Cs2PbGeCl6 (Fm-3m)

Cs2PbGeCl6 was modelled from CsGeCl3 (R3m) by replacing 50% of the Ge by Pb in an ordered pattern.

Method
Structure relaxed by PBEsol in our DFT code. Also run on that structure: the hybrid HSE06 (VASP). Relaxed separately: the machine-learned potential SevenNet-0+D3(BJ).

Computing times, on virtual CPUs of a shared Intel Xeon (Granite Rapids) server
Method | k-points | One run
PBEsol (our DFT code) | 5×5×5 | 45 s on 1 CPU
r2SCAN (our DFT code) | 5×5×5 | 25 s on 1 CPU
HSE06 (VASP) | 3×3×3 | not given
SevenNet-0+D3(BJ) | n/a | under 1 s on 1 CPU
One run is the wall time to compute the 10-atom cell from scratch, at fixed geometry with those k-points, plus any analysis of its bands, orbitals and charges, which differs between methods.

A machine-learned potential finds that this structure, once disturbed, distorts and gains at least 5 meV per atom. Spin-orbit coupling is left out of the properties listed below, though the crystal holds Pb.

Structure
The crystal is cubic (Fm-3m). Its primitive cell in fractional coordinates:
a, b, c = 7.654, 7.654, 7.654 Å; α, β, γ = 60°, 120°, 120°
Cl 0.5052 0.014 0.9964
Cl 0.986 0.4948 0.4772
Cl 0.5052 0.4948 0.9964
Cl 0.986 0.014 0.4772
Cl 0.986 0.4948 0.9964
Cl 0.5052 0.014 0.4772
Pb 0.2456 0.7544 0.7368
Ge 0.7456 0.2544 0.2368
Cs 0.4956 0.5044 0.4868
Cs 0.9956 0.0044 0.9868

Ge has 6 Cl at 2.60 Å; Pb has 6 Cl at 2.81 Å.

Stability
At 0 K, PBEsol finds it unstable, with imaginary vibration at the zone centre (down to 27i cm⁻¹).

Properties
Band gap (eV): PBEsol gives 1.19, HSE06 gives 1.92
Formation energy (eV/atom): PBEsol gives −1.482, SevenNet-0+D3(BJ) gives −1.601
Volume per atom (Å³): PBEsol gives 31.71, SevenNet-0+D3(BJ) gives 32.86
Bulk modulus (GPa): PBEsol gives 28, SevenNet-0+D3(BJ) gives 27
Harmonic-mean electron mass (m_e): PBEsol gives 0.203
Harmonic-mean hole mass (m_e): PBEsol gives 0.12

In PBEsol the gap is direct in this ordered cell; the valence edge is mainly Cl p and Ge s; the conduction edge is mainly Pb p and Ge p.